Monoclinic K2YAsO4 from first principles

K2YAsO4 was derived from Na2YBiO4 (P2/m) by replacing Bi by As, then replacing Na by K.

We optimised the atoms and lattice with plane-wave r2SCAN in VASP, keeping the symmetry. We then ran the hybrid HSE06 (VASP) on the result. For comparison we relaxed it with PBEsol (VASP).

Computing times, on virtual CPUs of a shared AMD EPYC server
Method | k-points | One run
r2SCAN (VASP) | 7×12×7 | 4 min on 4 CPUs
PBEsol (VASP) | 7×12×7 | 4.3 min on 2 CPUs
LAK (VASP) | 7×12×7 | 3.8 min on 8 CPUs
SCAN+rVV10 (VASP) | 7×12×7 | 3.7 min on 6 CPUs
HSE06 (VASP) | 6×12×6 | 73 min on 16 CPUs
HSE06+BSE (VASP) | 5×8×5 | 30 min on 16 CPUs
One run is the wall time to compute the 8-atom cell from scratch, at fixed geometry with those k-points, plus any analysis of its bands, orbitals and charges, which differs between methods. HSE06 (VASP) takes its exact exchange from every second k-point along each axis. The time of a method with +BSE in its name includes its semilocal bands and screening, but not the run whose gap it borrows.

A machine-learned potential finds that this structure, once disturbed, distorts and gains at least 148 meV per atom. Optical values are for the mean permittivity over polarisations, from direct transitions, broadened by 0.1 eV or more, and lack excitons, local fields and phonons. They have a k-mesh of their own (10×18×10), which can leave them a few per cent off. For HSE06 they come from the transitions of r2SCAN, all moved by the difference between the direct gaps, which can jump by a few tenths of an eV where that gap changes its k-point or its bands. The onset of absorption is not the band gap. In tests on known crystals, it was typically 23% too low in PBEsol and 8% too low in r2SCAN, but 9% too high with the hybrid HSE06. In tests on transparent crystals, the index at 589 nm was typically 11% too high in PBEsol and 6% too high in r2SCAN, and 3 or 4% off with the hybrid HSE06.

The crystal is monoclinic, P2/m (No. 10), with a = 5.806 Å, b = 3.388 Å, c = 6.449 Å, β = 107.5°. Its sites are O 2m (0.236, 0, 0.686), 2n (0.274, 1/2, 0.311); K 1a (0, 0, 0), 1e (1/2, 1/2, 0); Y 1f (0, 1/2, 1/2); As 1g (1/2, 0, 1/2). K has 6 O at 2.71 to 2.76 Å; Y has 6 O at 2.28 Å; As has 6 O at 2.21 to 2.26 Å.

Property | r2SCAN | HSE06 | PBEsol
Band gap (eV) | 1.80 | 2.49 | 1.59
Formation energy (eV/atom) | −2.093 | n/a | −2.016
Volume per atom (Å³) | 15.12 | n/a | 14.89
Onset of strong absorption (10 per μm), in eV | 3.88 | 4.57 | 3.59
Reflectance at 589 nm (%) | 16.1 | 13.9 | 18.6
Refractive index at 589 nm | 2.34 | 2.19 | 2.52

In r2SCAN the gap is indirect; the valence edge is mainly O p and As s; the conduction edge is mainly As p. RPA@r2SCAN in the program VASP has no result, as it didn't converge within the allowed steps. Excitons were added by the Bethe-Salpeter equation (HSE06+BSE, in VASP), on r2SCAN bands moved rigidly to the gap of HSE06. The equation's k-mesh and limited bands can put its refractive index 5% off, or 10% near the absorption edge. HSE06's gap is often 1 to 3 eV too narrow in a wide-gap crystal, and about 1 eV in a thin film, which puts the excitons too low by as much, and an index up to 15% too high. In HSE06+BSE, the mean refractive index at 589 nm is 2.36.

At 0 K, the machine-learned potential MACE-MPA-0 finds it unstable, with imaginary vibration at the zone centre (down to 263i cm⁻¹).